Relaxed structures: Ti6N2O

One point defect at a time was put into Ti6N2O: N vacancy; Ti vacancy; Ti interstitial. The perfect cell has 27 atoms. Its lattice was held, and the atoms relaxed.

A neutral N vacancy in Ti6N2O (P-31m), 27-atom cell, relaxed in r2SCAN:
{"group": "R32", "cell": {"a": 8.951, "c": 14.302}, "sites": [["N", "6c", 0, 0, 0.1664], ["N", "9e", 0, 0.3324, 0.5], ["O", "9e", 0, 0.6668, 0.5], ["Ti", "18f", 0.1054, 0.5514, 0.0794], ["Ti", "18f", 0.1075, 0.2195, 0.7492], ["Ti", "18f", 0.1096, 0.2226, 0.0829]]}

A neutral N vacancy in Ti6N2O (P-31m), 27-atom cell, relaxed in PBEsol:
{"group": "R32", "cell": {"a": 8.906, "c": 14.169}, "sites": [["N", "6c", 0, 0, 0.1662], ["N", "9e", 0, 0.332, 0.5], ["O", "9e", 0, 0.6675, 0.5], ["Ti", "18f", 0.1058, 0.5516, 0.0798], ["Ti", "18f", 0.1076, 0.2194, 0.7502], ["Ti", "18f", 0.1099, 0.2231, 0.084]]}

A neutral Ti vacancy in Ti6N2O (P-31m), 27-atom cell, relaxed in r2SCAN:
26
Lattice="2.5838 -4.4753 -4.7673 -5.1676 0 -4.7673 2.5838 4.4753 -4.7673" pbc="T T T"
Ti -1.698 -3.001 -10.697
Ti 0.893 -1.486 -10.724
Ti -1.746 0 -10.73
Ti 3.403 0 -10.73
Ti 0.893 1.486 -10.724
Ti -1.698 3.001 -10.697
N 0.036 -2.916 -9.597
O 5.084 0 -9.593
N 0.036 2.916 -9.597
N -2.57 -1.512 -9.514
O -0.015 0 -9.508
N -2.57 1.512 -9.514
Ti -0.83 -1.525 -8.348
Ti 1.738 0 -8.317
Ti -0.83 1.525 -8.348
Ti 0.873 -1.503 -5.967
Ti 0.873 1.503 -5.967
Ti -1.784 0 -5.932
O -0.02 0 -4.752
N 0.004 -2.974 -4.747
N 0.004 2.974 -4.747
Ti 1.701 -3.003 -3.583
Ti -0.9 -1.531 -3.58
Ti 1.745 0 -3.576
Ti -0.9 1.531 -3.58
Ti 1.701 3.003 -3.583

A neutral Ti vacancy in Ti6N2O (P-31m), 27-atom cell, relaxed in PBEsol:
26
Lattice="2.5708 -4.4528 -4.723 -5.1417 0 -4.723 2.5708 4.4528 -4.723" pbc="T T T"
Ti -1.689 -2.986 -10.588
Ti 0.888 -1.475 -10.623
Ti -1.737 0 -10.616
Ti 3.384 0 -10.625
Ti 0.888 1.475 -10.623
Ti -1.689 2.986 -10.588
N 0.029 -2.913 -9.497
O 5.069 0 -9.497
N 0.029 2.913 -9.497
N -2.558 -1.504 -9.427
O -0.011 0 -9.425
N -2.558 1.504 -9.427
Ti -0.825 -1.518 -8.284
Ti -0.825 1.518 -8.284
Ti 1.73 0 -8.247
Ti 0.868 -1.494 -5.895
Ti -1.774 0 -5.864
Ti 0.868 1.494 -5.895
N 0.002 -2.961 -4.708
O -0.019 0 -4.708
N 0.002 2.961 -4.708
Ti 1.698 -2.991 -3.565
Ti -0.898 -1.521 -3.559
Ti 1.737 0 -3.55
Ti -0.898 1.521 -3.559
Ti 1.698 2.991 -3.565

A neutral Ti interstitial in Ti6N2O (P-31m), 27-atom cell, relaxed in r2SCAN:
{"group": "R32", "cell": {"a": 8.951, "c": 14.302}, "sites": [["N", "3a", 0, 0, 0], ["N", "6c", 0, 0, 0.341], ["N", "9d", 0, 0.6652, 0], ["O", "9d", 0, 0.3351, 0], ["Ti", "3b", 0, 0, 0.5], ["Ti", "18f", 0.0856, 0.5442, 0.2556], ["Ti", "18f", 0.1065, 0.8889, 0.2492], ["Ti", "18f", 0.1069, 0.8893, 0.9135]]}

A neutral Ti interstitial in Ti6N2O (P-31m), 27-atom cell, relaxed in PBEsol:
{"group": "R32", "cell": {"a": 8.906, "c": 14.169}, "sites": [["N", "3a", 0, 0, 0], ["N", "6c", 0, 0, 0.3418], ["N", "9d", 0, 0.6654, 0], ["O", "9d", 0, 0.335, 0], ["Ti", "3b", 0, 0, 0.5], ["Ti", "18f", 0.0855, 0.5438, 0.2558], ["Ti", "18f", 0.1065, 0.8892, 0.2505], ["Ti", "18f", 0.1069, 0.8891, 0.9143]]}
